Relaxed structures: Ta10AgAu

In Ta10AgAu, every Ta atom was replaced by V, Zr, Nb or W. Each began in the structure of Ta10AgAu, and the atoms and the lattice relaxed within its symmetry.

Ta10AgAu (C2/m), relaxed in PBEsol (our DFT code):
{"group": "C2/m", "cell": {"a": 6.808, "b": 9.165, "c": 6.923, "beta": 104.2}, "sites": [["Ag", "2a", 0, 0, 0], ["Au", "2b", 0, 0.5, 0], ["Ta", "4e", 0.25, 0.25, 0], ["Ta", "4i", 0.1664, 0, 0.6658], ["Ta", "4i", 0.1666, 0.5, 0.666], ["Ta", "8j", 0.0829, 0.2497, 0.332]]}

Ta10AgAu (C2/m), relaxed in r2SCAN-L (VASP):
{"group": "C2/m", "cell": {"a": 6.834, "b": 9.312, "c": 7.003, "beta": 104.09}, "sites": [["Ag", "2a", 0, 0, 0], ["Au", "2b", 0, 0.5, 0], ["Ta", "4e", 0.25, 0.25, 0], ["Ta", "4i", 0.166, 0, 0.665], ["Ta", "4i", 0.1665, 0.5, 0.6652], ["Ta", "8j", 0.0831, 0.2497, 0.3325]]}

V10AgAu (C2/m), relaxed in r2SCAN (our DFT code):
{"group": "C2/m", "cell": {"a": 6.169, "b": 8.777, "c": 6.343, "beta": 104.01}, "sites": [["Ag", "2a", 0, 0, 0], ["Au", "2b", 0, 0.5, 0], ["V", "4e", 0.25, 0.25, 0], ["V", "4i", 0.162, 0, 0.65], ["V", "4i", 0.1628, 0.5, 0.6498], ["V", "8j", 0.0842, 0.2504, 0.336]]}

V10AgAu (C2/m), relaxed in HSE06 (our DFT code):
{"group": "C2/m", "cell": {"a": 6.149, "b": 8.834, "c": 6.258, "beta": 104.18}, "sites": [["Ag", "2a", 0, 0, 0], ["Au", "2b", 0, 0.5, 0], ["V", "4e", 0.25, 0.25, 0], ["V", "4i", 0.1614, 0, 0.6481], ["V", "4i", 0.1623, 0.5, 0.6472], ["V", "8j", 0.0847, 0.2507, 0.3379]]}

Zr10AgAu (C2/m), relaxed in r2SCAN (our DFT code):
{"group": "C2/m", "cell": {"a": 9.56, "b": 7.492, "c": 7.708, "beta": 108.01}, "sites": [["Ag", "2a", 0, 0, 0], ["Au", "2b", 0, 0.5, 0], ["Zr", "4e", 0.25, 0.25, 0], ["Zr", "4i", 0.1603, 0, 0.6458], ["Zr", "4i", 0.164, 0.5, 0.6472], ["Zr", "8j", 0.0777, 0.2537, 0.3122]]}

Zr10AgAu (C2/m), relaxed in HSE06 (our DFT code):
{"group": "C2/m", "cell": {"a": 9.473, "b": 7.568, "c": 7.713, "beta": 107.51}, "sites": [["Ag", "2a", 0, 0, 0], ["Au", "2b", 0, 0.5, 0], ["Zr", "4e", 0.25, 0.25, 0], ["Zr", "4i", 0.1605, 0, 0.6422], ["Zr", "4i", 0.1665, 0.5, 0.6442], ["Zr", "8j", 0.0759, 0.2554, 0.3118]]}

Nb10AgAu (C2/m), relaxed in PBEsol (our DFT code):
{"group": "C2/m", "cell": {"a": 6.77, "b": 9.205, "c": 6.91, "beta": 104.11}, "sites": [["Ag", "2a", 0, 0, 0], ["Au", "2b", 0, 0.5, 0], ["Nb", "4e", 0.25, 0.25, 0], ["Nb", "4i", 0.1664, 0.5, 0.6645], ["Nb", "4i", 0.1664, 0, 0.6642], ["Nb", "8j", 0.0824, 0.2499, 0.3301]]}

Nb10AgAu (C2/m), relaxed in r2SCAN (our DFT code):
{"group": "C2/m", "cell": {"a": 6.822, "b": 9.301, "c": 6.968, "beta": 104.15}, "sites": [["Ag", "2a", 0, 0, 0], ["Au", "2b", 0, 0.5, 0], ["Nb", "4e", 0.25, 0.25, 0], ["Nb", "4i", 0.1661, 0, 0.6643], ["Nb", "4i", 0.1663, 0.5, 0.6645], ["Nb", "8j", 0.0825, 0.2499, 0.3302]]}

Nb10AgAu (C2/m), relaxed in HSE06 (our DFT code):
{"group": "C2/m", "cell": {"a": 6.788, "b": 9.286, "c": 6.948, "beta": 104.15}, "sites": [["Ag", "2a", 0, 0, 0], ["Au", "2b", 0, 0.5, 0], ["Nb", "4e", 0.25, 0.25, 0], ["Nb", "4i", 0.1657, 0, 0.6639], ["Nb", "4i", 0.1662, 0.5, 0.6641], ["Nb", "8j", 0.0826, 0.25, 0.3305]]}

W10AgAu (C2/m), relaxed in r2SCAN-L (VASP):
{"group": "C2/m", "cell": {"a": 6.518, "b": 9.028, "c": 6.869, "beta": 103.71}, "sites": [["Ag", "2a", 0, 0, 0], ["Au", "2b", 0, 0.5, 0], ["W", "4e", 0.25, 0.25, 0], ["W", "4i", 0.1628, 0.5, 0.6536], ["W", "4i", 0.1639, 0, 0.655], ["W", "8j", 0.0811, 0.2494, 0.325]]}

W10AgAu (C2/m), relaxed in r2SCAN (our DFT code):
{"group": "C2/m", "cell": {"a": 6.499, "b": 8.98, "c": 6.83, "beta": 103.74}, "sites": [["Ag", "2a", 0, 0, 0], ["Au", "2b", 0, 0.5, 0], ["W", "4e", 0.25, 0.25, 0], ["W", "4i", 0.1629, 0.5, 0.6537], ["W", "4i", 0.1641, 0, 0.6551], ["W", "8j", 0.081, 0.2495, 0.3245]]}

W10AgAu (C2/m), relaxed in HSE06 (our DFT code):
{"group": "C2/m", "cell": {"a": 6.458, "b": 8.988, "c": 6.834, "beta": 103.69}, "sites": [["Ag", "2a", 0, 0, 0], ["Au", "2b", 0, 0.5, 0], ["W", "4e", 0.25, 0.25, 0], ["W", "4i", 0.1612, 0.5, 0.6532], ["W", "4i", 0.1643, 0, 0.6552], ["W", "8j", 0.0812, 0.2492, 0.3247]]}

W10AgAu (C2/m), held on the lattice of Ta10AgAu, relaxed in PBEsol (our DFT code):
{"group": "C2/m", "cell": {"a": 6.808, "b": 9.165, "c": 6.923, "beta": 104.2}, "sites": [["Ag", "2a", 0, 0, 0], ["Au", "2b", 0, 0.5, 0], ["W", "4e", 0.25, 0.25, 0], ["W", "4i", 0.1631, 0.5, 0.6503], ["W", "4i", 0.1646, 0, 0.6515], ["W", "8j", 0.0801, 0.2499, 0.3228]]}

W10AgAu (C2/m), held on the lattice of Ta10AgAu, relaxed in r2SCAN (our DFT code):
{"group": "C2/m", "cell": {"a": 6.807, "b": 9.278, "c": 6.973, "beta": 104.1}, "sites": [["Ag", "2a", 0, 0, 0], ["Au", "2b", 0, 0.5, 0], ["W", "4e", 0.25, 0.25, 0], ["W", "4i", 0.1621, 0.5, 0.6489], ["W", "4i", 0.1645, 0, 0.6502], ["W", "8j", 0.0802, 0.2498, 0.3232]]}

W10AgAu (C2/m), held on the lattice of Ta10AgAu, relaxed in HSE06 (our DFT code):
{"group": "C2/m", "cell": {"a": 6.697, "b": 9.438, "c": 6.987, "beta": 103.93}, "sites": [["Ag", "2a", 0, 0, 0], ["Au", "2b", 0, 0.5, 0], ["W", "4e", 0.25, 0.25, 0], ["W", "4i", 0.1599, 0.5, 0.6472], ["W", "4i", 0.1644, 0, 0.649], ["W", "8j", 0.0808, 0.2497, 0.3247]]}
